Relaxed structures: La3Zn2Ga

In La3Zn2Ga, a fraction x of the Ga atoms was replaced by Al. Every composition used one cell of 12 atoms with 2 of these sites, and the atoms and the lattice relaxed.

La3Zn2Ga (P4/mmm), relaxed in PBEsol (our DFT code):
{"group": "P4/mmm", "cell": {"a": 3.668, "c": 11.243}, "sites": [["Ga", "1d", 0.5, 0.5, 0.5], ["La", "1a", 0, 0, 0], ["La", "2g", 0, 0, 0.3324], ["Zn", "2h", 0.5, 0.5, 0.1638]]}

La3Zn2Ga (P4/mmm), relaxed in SCAN+rVV10 (VASP):
{"group": "P4/mmm", "cell": {"a": 3.713, "c": 11.333}, "sites": [["Ga", "1d", 0.5, 0.5, 0.5], ["La", "1a", 0, 0, 0], ["La", "2g", 0, 0, 0.3327], ["Zn", "2h", 0.5, 0.5, 0.1624]]}

La6Zn4AlGa (I4/mmm), relaxed in PBEsol (our DFT code):
{"group": "I4/mmm", "cell": {"a": 5.193, "c": 22.565}, "sites": [["Al", "2b", 0, 0, 0.5], ["Ga", "2a", 0, 0, 0], ["La", "4d", 0, 0.5, 0.25], ["La", "8g", 0, 0.5, 0.0849], ["Zn", "4e", 0, 0, 0.1685], ["Zn", "4e", 0, 0, 0.332]]}

La6Zn4AlGa (I4/mmm), relaxed in r2SCAN+SOC (our DFT code):
{"group": "I4/mmm", "cell": {"a": 5.282, "c": 22.998}, "sites": [["Al", "2b", 0, 0, 0.5], ["Ga", "2a", 0, 0, 0], ["La", "4d", 0, 0.5, 0.25], ["La", "8g", 0, 0.5, 0.0844], ["Zn", "4e", 0, 0, 0.1692], ["Zn", "4e", 0, 0, 0.3316]]}

La6Zn4AlGa (I4/mmm), relaxed in SCAN+rVV10 (VASP):
{"group": "I4/mmm", "cell": {"a": 5.255, "c": 22.788}, "sites": [["Al", "2b", 0, 0, 0.5], ["Ga", "2a", 0, 0, 0], ["La", "4d", 0, 0.5, 0.25], ["La", "8g", 0, 0.5, 0.0849], ["Zn", "4e", 0, 0, 0.1695], ["Zn", "4e", 0, 0, 0.3317]]}

La6Zn4AlGa (I4/mmm), relaxed in HSE06 (our DFT code):
{"group": "I4/mmm", "cell": {"a": 5.3, "c": 23.191}, "sites": [["Al", "2b", 0, 0, 0.5], ["Ga", "2a", 0, 0, 0], ["La", "4d", 0, 0.5, 0.25], ["La", "8g", 0, 0.5, 0.0833], ["Zn", "4e", 0, 0, 0.1692], ["Zn", "4e", 0, 0, 0.3314]]}

La3Zn2Al (P4/mmm), relaxed in HSE06 (our DFT code):
{"group": "P4/mmm", "cell": {"a": 3.745, "c": 11.655}, "sites": [["Al", "1d", 0.5, 0.5, 0.5], ["La", "1a", 0, 0, 0], ["La", "2g", 0, 0, 0.3318], ["Zn", "2h", 0.5, 0.5, 0.1618]]}
